Relaxed structures: Cd2FeClBr5

Biaxial strain was applied to Cd2FeClBr5 in the (0001) plane. Positive strain is tensile. The atoms and the rest of the lattice relaxed, so that the only stress is the imposed one.

Cd2FeClBr5 (P3m1), -0.75% biaxial strain in the (0001) plane, spin-polarized, relaxed in rVV10:
{"group": "P3m1", "cell": {"a": 3.893, "c": 18.505}, "sites": [["Br", "1b", "1/3", "2/3", 0.2599], ["Br", "1b", "1/3", "2/3", 0.9126], ["Br", "1c", "2/3", "1/3", 0.0932], ["Br", "1c", "2/3", "1/3", 0.4166], ["Br", "1c", "2/3", "1/3", 0.7451], ["Cd", "1a", 0, 0, 0.003], ["Cd", "1a", 0, 0, 0.6552], ["Cl", "1b", "1/3", "2/3", 0.576], ["Fe", "1a", 0, 0, 0.3384]]}

Cd2FeClBr5 (P3m1), -1.5% biaxial strain in the (0001) plane, spin-polarized, relaxed in rVV10:
{"group": "P3m1", "cell": {"a": 3.864, "c": 18.633}, "sites": [["Br", "1b", "1/3", "2/3", 0.2598], ["Br", "1b", "1/3", "2/3", 0.9124], ["Br", "1c", "2/3", "1/3", 0.0934], ["Br", "1c", "2/3", "1/3", 0.4167], ["Br", "1c", "2/3", "1/3", 0.7453], ["Cd", "1a", 0, 0, 0.003], ["Cd", "1a", 0, 0, 0.6552], ["Cl", "1b", "1/3", "2/3", 0.5757], ["Fe", "1a", 0, 0, 0.3384]]}

Cd2FeClBr5 (P3m1), -2.25% biaxial strain in the (0001) plane, spin-polarized, relaxed in rVV10:
{"group": "P3m1", "cell": {"a": 3.834, "c": 18.755}, "sites": [["Br", "1b", "1/3", "2/3", 0.2595], ["Br", "1b", "1/3", "2/3", 0.9123], ["Br", "1c", "2/3", "1/3", 0.0936], ["Br", "1c", "2/3", "1/3", 0.4167], ["Br", "1c", "2/3", "1/3", 0.7456], ["Cd", "1a", 0, 0, 0.0031], ["Cd", "1a", 0, 0, 0.6553], ["Cl", "1b", "1/3", "2/3", 0.5755], ["Fe", "1a", 0, 0, 0.3383]]}

Cd2FeClBr5 (P3m1), -2.25% biaxial strain in the (0001) plane, other dimensions held, spin-polarized, relaxed in rVV10:
{"group": "P3m1", "cell": {"a": 3.834, "c": 18.38}, "sites": [["Br", "1b", "1/3", "2/3", 0.2585], ["Br", "1b", "1/3", "2/3", 0.9109], ["Br", "1c", "2/3", "1/3", 0.095], ["Br", "1c", "2/3", "1/3", 0.418], ["Br", "1c", "2/3", "1/3", 0.7468], ["Cd", "1a", 0, 0, 0.0031], ["Cd", "1a", 0, 0, 0.6551], ["Cl", "1b", "1/3", "2/3", 0.5741], ["Fe", "1a", 0, 0, 0.3384]]}
